Relaxed structures: W2SSeTe2

One point defect at a time was put into W2SSeTe2: Te vacancy (site 2 of 2); W vacancy (next to 3 S and 3 Se); H interstitial. The perfect cell has 24 atoms. Its lattice was held, and the atoms relaxed.

W2SSeTe2 (P3m1), relaxed in r2SCAN+rVV10 (VASP):
{"group": "P3m1", "cell": {"a": 3.38, "c": 13.567}, "sites": [["S", "1c", "2/3", "1/3", 0.6338], ["Se", "1c", "2/3", "1/3", 0.8652], ["Te", "1a", 0, 0, 0.115], ["Te", "1a", 0, 0, 0.3904], ["W", "1a", 0, 0, 0.7431], ["W", "1c", "2/3", "1/3", 0.2526]]}

A neutral Te vacancy (site 2 of 2) in W2SSeTe2 (P3m1), 24-atom cell, relaxed in r2SCAN+rVV10 (VASP):
{"group": "P3m1", "cell": {"a": 6.759, "c": 13.567}, "sites": [["S", "1b", "1/3", "2/3", 0.6353], ["S", "3d", 0.3342, 0.1671, 0.6355], ["Se", "1b", "1/3", "2/3", 0.8671], ["Se", "3d", 0.3324, 0.1662, 0.8668], ["Te", "1a", 0, 0, 0.4039], ["Te", "3d", 0.5004, 0.0009, 0.1151], ["Te", "3d", 0.504, 0.008, 0.3822], ["W", "1a", 0, 0, 0.7443], ["W", "1b", "1/3", "2/3", 0.2496], ["W", "3d", 0.0001, 0.5001, 0.745], ["W", "3d", 0.2966, 0.1483, 0.2513]]}

A neutral Te vacancy (site 2 of 2) in W2SSeTe2 (P3m1), 24-atom cell, relaxed in rev-vdW-DF2 (VASP):
{"group": "P3m1", "cell": {"a": 6.753, "c": 13.454}, "sites": [["S", "1b", "1/3", "2/3", 0.6331], ["S", "3d", 0.3344, 0.1672, 0.6333], ["Se", "1b", "1/3", "2/3", 0.8692], ["Se", "3d", 0.3322, 0.1661, 0.8688], ["Te", "1a", 0, 0, 0.4072], ["Te", "3d", 0.5005, 0.001, 0.1126], ["Te", "3d", 0.5039, 0.0077, 0.3846], ["W", "1a", 0, 0, 0.7438], ["W", "1b", "1/3", "2/3", 0.2495], ["W", "3d", 0.0001, 0.5001, 0.7446], ["W", "3d", 0.2958, 0.1479, 0.2511]]}

A neutral W vacancy (next to 3 S and 3 Se) in W2SSeTe2 (P3m1), 24-atom cell, spin-polarized, relaxed in r2SCAN+rVV10 (VASP):
{"group": "P3m1", "cell": {"a": 6.759, "c": 13.567}, "sites": [["S", "1c", "2/3", "1/3", 0.6339], ["S", "3d", 0.1643, 0.3287, 0.6341], ["Se", "1c", "2/3", "1/3", 0.8553], ["Se", "3d", 0.1588, 0.3176, 0.8672], ["Te", "1b", "1/3", "2/3", 0.1161], ["Te", "1b", "1/3", "2/3", 0.3921], ["Te", "3d", 0.333, 0.1665, 0.3926], ["Te", "3d", 0.334, 0.167, 0.1161], ["W", "1c", "2/3", "1/3", 0.2546], ["W", "3d", 0.1666, 0.3332, 0.2542], ["W", "3d", 0.3125, 0.1562, 0.7375]]}

A neutral W vacancy (next to 3 S and 3 Se) in W2SSeTe2 (P3m1), 24-atom cell, spin-polarized, relaxed in rev-vdW-DF2 (VASP):
{"group": "P3m1", "cell": {"a": 6.753, "c": 13.454}, "sites": [["S", "1b", "1/3", "2/3", 0.6317], ["S", "3d", 0.3366, 0.1683, 0.6329], ["Se", "1b", "1/3", "2/3", 0.8583], ["Se", "3d", 0.3467, 0.1733, 0.8687], ["Te", "1a", 0, 0, 0.1134], ["Te", "1a", 0, 0, 0.3946], ["Te", "3d", 0.0008, 0.5004, 0.1131], ["Te", "3d", 0.5002, 0.0004, 0.3954], ["W", "1b", "1/3", "2/3", 0.2546], ["W", "3d", 0.3338, 0.1669, 0.254], ["W", "3d", 0.5085, 0.017, 0.7374]]}

A neutral H interstitial in W2SSeTe2 (P3m1), 24-atom cell, relaxed in r2SCAN+rVV10 (VASP):
{"group": "P3m1", "cell": {"a": 6.759, "c": 13.567}, "sites": [["H", "1c", "2/3", "1/3", 0.7463], ["S", "1b", "1/3", "2/3", 0.6322], ["S", "3d", 0.3289, 0.1644, 0.6332], ["Se", "1b", "1/3", "2/3", 0.8669], ["Se", "3d", 0.3297, 0.1648, 0.8658], ["Te", "1a", 0, 0, 0.1147], ["Te", "1a", 0, 0, 0.3903], ["Te", "3d", 0.5, 0, 0.3902], ["Te", "3d", 0.5, 0.0001, 0.1148], ["W", "1a", 0, 0, 0.7428], ["W", "1b", "1/3", "2/3", 0.2524], ["W", "3d", 0.0071, 0.5035, 0.7428], ["W", "3d", 0.3331, 0.1665, 0.2524]]}

A neutral H interstitial in W2SSeTe2 (P3m1), 24-atom cell, relaxed in rev-vdW-DF2 (VASP):
{"group": "P3m1", "cell": {"a": 6.753, "c": 13.454}, "sites": [["H", "1c", "2/3", "1/3", 0.7466], ["S", "1b", "1/3", "2/3", 0.6304], ["S", "3d", 0.3286, 0.1643, 0.6313], ["Se", "1b", "1/3", "2/3", 0.8695], ["Se", "3d", 0.3295, 0.1648, 0.8686], ["Te", "1a", 0, 0, 0.1118], ["Te", "1a", 0, 0, 0.3925], ["Te", "3d", 0, 0.5, 0.3925], ["Te", "3d", 0.5, 0.0001, 0.1117], ["W", "1a", 0, 0, 0.7431], ["W", "1b", "1/3", "2/3", 0.252], ["W", "3d", 0.0066, 0.5033, 0.7429], ["W", "3d", 0.3335, 0.1667, 0.252]]}
